Relaxed structures: GeSi2C2Sn

One point defect at a time was put into GeSi2C2Sn: Sn-on-C antisite (next to 3 Si and 1 Sn); Ge vacancy; Sn vacancy. The perfect cell has 24 atoms. Its lattice was held, and the atoms relaxed.

A neutral Sn-on-C antisite (next to 3 Si and 1 Sn) in GeSi2C2Sn (P3m1), 24-atom cell, relaxed in PBEsol (VASP):
{"group": "P3m1", "cell": {"a": 6.962, "c": 8.814}, "sites": [["C", "1c", "2/3", "1/3", 0.3199], ["C", "3d", 0.1619, 0.3237, 0.3492], ["C", "3d", 0.3378, 0.1689, 0.999], ["Ge", "1a", 0, 0, 0.6878], ["Ge", "3d", 0.5074, 0.0149, 0.6644], ["Si", "1a", 0, 0, 0.9493], ["Si", "1c", "2/3", "1/3", 0.5269], ["Si", "3d", 0.1625, 0.3251, 0.5597], ["Si", "3d", 0.5302, 0.0603, 0.9289], ["Sn", "1b", "1/3", "2/3", 0.2841], ["Sn", "1b", "1/3", "2/3", 0.9841], ["Sn", "3d", 0.3289, 0.1645, 0.248]]}

A neutral Ge vacancy in GeSi2C2Sn (P3m1), 24-atom cell, relaxed in PBEsol (VASP):
{"group": "P3m1", "cell": {"a": 6.962, "c": 8.814}, "sites": [["C", "1b", "1/3", "2/3", 0.0097], ["C", "1c", "2/3", "1/3", 0.3398], ["C", "3d", 0.1628, 0.3256, 0.3441], ["C", "3d", 0.3369, 0.1685, 0.9952], ["Ge", "3d", 0.0193, 0.5097, 0.6685], ["Si", "1a", 0, 0, 0.913], ["Si", "1c", "2/3", "1/3", 0.5492], ["Si", "3d", 0.1254, 0.2509, 0.5536], ["Si", "3d", 0.5007, 0.0015, 0.9421], ["Sn", "1b", "1/3", "2/3", 0.2683], ["Sn", "3d", 0.3321, 0.166, 0.2457]]}

A neutral Sn vacancy in GeSi2C2Sn (P3m1), 24-atom cell, relaxed in PBEsol (VASP):
{"group": "P3m1", "cell": {"a": 6.962, "c": 8.814}, "sites": [["C", "1a", 0, 0, 0.9788], ["C", "1b", "1/3", "2/3", 0.3314], ["C", "3d", 0.3426, 0.1713, 0.3394], ["C", "3d", 0.5009, 0.0018, 0.0015], ["Ge", "1c", "2/3", "1/3", 0.6765], ["Ge", "3d", 0.1699, 0.3397, 0.6772], ["Si", "1b", "1/3", "2/3", 0.5382], ["Si", "1c", "2/3", "1/3", 0.9468], ["Si", "3d", 0.1613, 0.3226, 0.9491], ["Si", "3d", 0.327, 0.1635, 0.541], ["Sn", "3d", 0.5011, 0.0023, 0.2513]]}
